Relaxed structures: CoGaGe

In CoGaGe, every Co atom was replaced by Cu, Ru or Pt. Each began in the structure of CoGaGe, and the atoms and the lattice relaxed within its symmetry.

CoGaGe (F-43m), relaxed in OFR2 (VASP):
{"group": "F-43m", "cell": {"a": 5.564}, "sites": [["Co", "4a", 0, 0, 0], ["Ga", "4c", 0.25, 0.25, 0.25], ["Ge", "4d", 0.25, 0.25, 0.75]]}

CoGaGe (F-43m), relaxed in r2SCAN+rVV10 (our DFT code):
{"group": "F-43m", "cell": {"a": 5.568}, "sites": [["Co", "4a", 0, 0, 0], ["Ga", "4c", 0.25, 0.25, 0.25], ["Ge", "4d", 0.25, 0.25, 0.75]]}

CoGaGe (F-43m), relaxed in HSE06 (our DFT code):
{"group": "F-43m", "cell": {"a": 5.574}, "sites": [["Co", "4a", 0, 0, 0], ["Ga", "4c", 0.25, 0.25, 0.25], ["Ge", "4d", 0.25, 0.25, 0.75]]}

CoGaGe (F-43m), relaxed in HISS (our DFT code):
{"group": "F-43m", "cell": {"a": 5.536}, "sites": [["Co", "4a", 0, 0, 0], ["Ga", "4c", 0.25, 0.25, 0.25], ["Ge", "4d", 0.25, 0.25, 0.75]]}

CuGaGe (F-43m), relaxed in OFR2 (VASP):
{"group": "F-43m", "cell": {"a": 5.774}, "sites": [["Cu", "4a", 0, 0, 0], ["Ga", "4c", 0.25, 0.25, 0.25], ["Ge", "4d", 0.25, 0.25, 0.75]]}

RuGaGe (F-43m), unstable to distortion according to a learned potential, relaxed in PBEsol (our DFT code):
{"group": "F-43m", "cell": {"a": 5.835}, "sites": [["Ga", "4c", 0.25, 0.25, 0.25], ["Ge", "4d", 0.25, 0.25, 0.75], ["Ru", "4a", 0, 0, 0]]}

RuGaGe (F-43m), unstable to distortion according to a learned potential, relaxed in LDA (GPAW):
{"group": "F-43m", "cell": {"a": 5.788}, "sites": [["Ga", "4c", 0.25, 0.25, 0.25], ["Ge", "4d", 0.25, 0.25, 0.75], ["Ru", "4a", 0, 0, 0]]}

RuGaGe (F-43m), unstable to distortion according to a learned potential, relaxed in OFR2 (VASP):
{"group": "F-43m", "cell": {"a": 5.834}, "sites": [["Ga", "4c", 0.25, 0.25, 0.25], ["Ge", "4d", 0.25, 0.25, 0.75], ["Ru", "4a", 0, 0, 0]]}

RuGaGe (F-43m), unstable to distortion according to a learned potential, relaxed in r2SCAN+rVV10 (our DFT code):
{"group": "F-43m", "cell": {"a": 5.83}, "sites": [["Ga", "4c", 0.25, 0.25, 0.25], ["Ge", "4d", 0.25, 0.25, 0.75], ["Ru", "4a", 0, 0, 0]]}

RuGaGe (F-43m), unstable to distortion according to a learned potential, relaxed in HSE06 (our DFT code):
{"group": "F-43m", "cell": {"a": 5.833}, "sites": [["Ga", "4c", 0.25, 0.25, 0.25], ["Ge", "4d", 0.25, 0.25, 0.75], ["Ru", "4a", 0, 0, 0]]}

RuGaGe (F-43m), unstable to distortion according to a learned potential, relaxed in HISS (our DFT code):
{"group": "F-43m", "cell": {"a": 5.804}, "sites": [["Ga", "4c", 0.25, 0.25, 0.25], ["Ge", "4d", 0.25, 0.25, 0.75], ["Ru", "4a", 0, 0, 0]]}

PtGaGe (F-43m), relaxed in OFR2 (VASP):
{"group": "F-43m", "cell": {"a": 5.946}, "sites": [["Ga", "4c", 0.25, 0.25, 0.25], ["Ge", "4d", 0.25, 0.25, 0.75], ["Pt", "4a", 0, 0, 0]]}

PtGaGe (F-43m), relaxed in r2SCAN+rVV10 (our DFT code):
{"group": "F-43m", "cell": {"a": 5.945}, "sites": [["Ga", "4c", 0.25, 0.25, 0.25], ["Ge", "4d", 0.25, 0.25, 0.75], ["Pt", "4a", 0, 0, 0]]}

PtGaGe (F-43m), relaxed in HISS (our DFT code):
{"group": "F-43m", "cell": {"a": 5.936}, "sites": [["Ga", "4c", 0.25, 0.25, 0.25], ["Ge", "4d", 0.25, 0.25, 0.75], ["Pt", "4a", 0, 0, 0]]}

PtGaGe (F-43m), held on the lattice of CoGaGe, relaxed in OFR2 (VASP):
{"group": "F-43m", "cell": {"a": 5.563}, "sites": [["Ga", "4c", 0.25, 0.25, 0.25], ["Ge", "4d", 0.25, 0.25, 0.75], ["Pt", "4a", 0, 0, 0]]}

PtGaGe (F-43m), held on the lattice of CoGaGe, relaxed in r2SCAN+rVV10 (our DFT code):
{"group": "F-43m", "cell": {"a": 5.568}, "sites": [["Ga", "4c", 0.25, 0.25, 0.25], ["Ge", "4d", 0.25, 0.25, 0.75], ["Pt", "4a", 0, 0, 0]]}

PtGaGe (F-43m), held on the lattice of CoGaGe, relaxed in HSE06 (our DFT code):
{"group": "F-43m", "cell": {"a": 5.574}, "sites": [["Ga", "4c", 0.25, 0.25, 0.25], ["Ge", "4d", 0.25, 0.25, 0.75], ["Pt", "4a", 0, 0, 0]]}

PtGaGe (F-43m), held on the lattice of CoGaGe, relaxed in HISS (our DFT code):
{"group": "F-43m", "cell": {"a": 5.536}, "sites": [["Ga", "4c", 0.25, 0.25, 0.25], ["Ge", "4d", 0.25, 0.25, 0.75], ["Pt", "4a", 0, 0, 0]]}
